Relaxed structures: Nb2MoReSe8

In Nb2MoReSe8, one Mo atom in 4 was replaced by Fe or In. All runs used one cell of 48 atoms, in which the atoms and the lattice relaxed.

Nb2MoReSe8 (Pmm2), relaxed in rVV10:
{"group": "Pmm2", "cell": {"a": 3.469, "b": 12.586, "c": 5.953}, "sites": [["Mo", "1a", 0, 0, 0.9932], ["Nb", "1b", 0, 0.5, 0.0044], ["Nb", "1d", 0.5, 0.5, 0.4995], ["Re", "1c", 0.5, 0, 0.5021], ["Se", "2g", 0, 0.1279, 0.3352], ["Se", "2g", 0, 0.3653, 0.6681], ["Se", "2h", 0.5, 0.1316, 0.8296], ["Se", "2h", 0.5, 0.3636, 0.1674]]}

Fe substituting for Mo in Nb2MoReSe8 (Pmm2), 1 in 4, spin-polarized, relaxed in rVV10:
{"group": "Amm2", "cell": {"a": 12.612, "b": 13.791, "c": 11.944}, "sites": [["Fe", "2a", 0, 0, 0.4905], ["Mo", "2a", 0, 0, 0.0046], ["Mo", "4d", 0, 0.248, 0.9977], ["Nb", "2b", 0.5, 0, 0.0032], ["Nb", "2b", 0.5, 0, 0.5037], ["Nb", "4e", 0.5, 0.1242, 0.7468], ["Nb", "4e", 0.5, 0.1259, 0.2468], ["Nb", "4e", 0.5, 0.2498, 0.5029], ["Re", "4d", 0, 0.1306, 0.2438], ["Re", "4d", 0, 0.1358, 0.7585], ["Se", "4c", 0.1217, 0, 0.3317], ["Se", "4c", 0.1244, 0, 0.831], ["Se", "4c", 0.3627, 0, 0.6671], ["Se", "4c", 0.3636, 0, 0.1678], ["Se", "8f", 0.1206, 0.1186, 0.5856], ["Se", "8f", 0.1328, 0.1259, 0.0826], ["Se", "8f", 0.1342, 0.2458, 0.3355], ["Se", "8f", 0.3628, 0.2492, 0.6666], ["Se", "8f", 0.366, 0.1249, 0.9161], ["Se", "8f", 0.3661, 0.1247, 0.4162]]}

In substituting for Mo in Nb2MoReSe8 (Pmm2), 1 in 4, relaxed in rVV10:
{"group": "Amm2", "cell": {"a": 12.766, "b": 13.87, "c": 12.062}, "sites": [["In", "2a", 0, 0, 0.4985], ["Mo", "2a", 0, 0, 0.0025], ["Mo", "4d", 0, 0.2426, 0.0021], ["Nb", "2b", 0.5, 0, 0.0032], ["Nb", "2b", 0.5, 0, 0.5048], ["Nb", "4e", 0.5, 0.1243, 0.2474], ["Nb", "4e", 0.5, 0.1254, 0.746], ["Nb", "4e", 0.5, 0.2497, 0.5044], ["Re", "4d", 0, 0.1286, 0.234], ["Re", "4d", 0, 0.1373, 0.7593], ["Se", "4c", 0.1228, 0, 0.8295], ["Se", "4c", 0.1265, 0, 0.3126], ["Se", "4c", 0.3648, 0, 0.6677], ["Se", "4c", 0.3655, 0, 0.1667], ["Se", "8f", 0.1291, 0.1361, 0.5966], ["Se", "8f", 0.1291, 0.2419, 0.3379], ["Se", "8f", 0.1338, 0.1232, 0.0779], ["Se", "8f", 0.3652, 0.2493, 0.1677], ["Se", "8f", 0.3681, 0.1246, 0.4169], ["Se", "8f", 0.3684, 0.1253, 0.9158]]}
